Magnetic moments of LiCaVO4 (Cmcm)

The starting structure is that of LiMgVO4 (Cmcm), with Mg replaced by Ca.

Method
VASP relaxed the atoms and the lattice in PBE+U, with PBE PAW potentials (Li_sv, O, Ca_pv, V_pv), a 520 eV cutoff, Gaussian smearing of 0.05 eV, U = 3.25 eV on V d and 5×5×4 k-points along the computed cell's own vectors. r2SCAN was run once at that geometry, with no U, from the same starting spins. The spins are collinear and spin–orbit coupling is left out, so no moment has an orbital part. An atom's moment is the part within a sphere round it, so the atoms' moments needn't add up to the cell's.

Computing times, on virtual CPUs of a shared server
Method | k-points | Work | Runs | Total CPU time
PBE+U (VASP) | 5×5×4 | 1 cell of 14 atoms, relaxed | 5 | 1.7 h
r2SCAN (VASP) | 5×5×4 | 1 cell of 14 atoms, fixed geometry | 1 | 19 min
A total includes any relaxation, mostly from another method's geometry, and further runs for band edges, spin states, other properties or references, whose cells and meshes can differ.

The PBE+U formation energy is against the pure elements, each relaxed by the same method but with no U on V. It includes the fitted corrections of Wang et al. (2021) that the Materials Project uses: −0.687 eV for each O and −1.700 eV for each V. In a test on known compounds, such values lay typically 0.05 eV per atom from measured enthalpies, and over 0.18 in one case of ten. It doesn't show whether the crystal is stable against other compounds.

Structure
The crystal is orthorhombic (Cmcm). Its 14-atom cell in POSCAR format:
LiCaVO4
1.0
3.035 -4.5749 0
3.035 4.5749 0
0 0 6.6688
Li O Ca V
2 8 2 2
Direct
0.845 0.155 0.75
0.155 0.845 0.25
0.2428 0.7572 0.9659
0.7538 0.7898 0.25
0.2462 0.2102 0.75
0.7572 0.2428 0.4659
0.7572 0.2428 0.0341
0.7898 0.7538 0.75
0.2102 0.2462 0.25
0.2428 0.7572 0.5341
0.5 0.5 0.5
0.5 0.5 0
0.1387 0.8613 0.75
0.8613 0.1387 0.25

Spin moments in μB, in the same order of atoms:
PBE+U: 0.00 0.00 0.00 0.00 0.00 0.00 0.00 0.00 0.00 0.00 0.00 0.00 0.00 0.00
r2SCAN: 0.00 0.00 0.00 0.00 0.00 0.00 0.00 0.00 0.00 0.00 0.00 0.00 0.00 0.00

Results
Property | Method and value
Net spin moment of the 14-atom cell | PBE+U gives 0.00 μB, r2SCAN gives 0.00 μB
Formation energy | PBE+U gives −2.825 eV/atom
Volume | PBE+U gives 13.23 Å³ per atom

In PBE+U the state given has no atom with a moment of 0.1 μB or more, and a gap at the computed k-points. Its spins started with sizes of 3 μB on V. The crystal was first relaxed from a start with parallel spins, and two other patterns of signs were then tried at that geometry. Both ended with much the same moments as the first. An order that wasn't tried may lie lower. The relaxation kept the symmetry of the atoms and their starting spins. Any distortions of under 0.02 Å were then averaged out.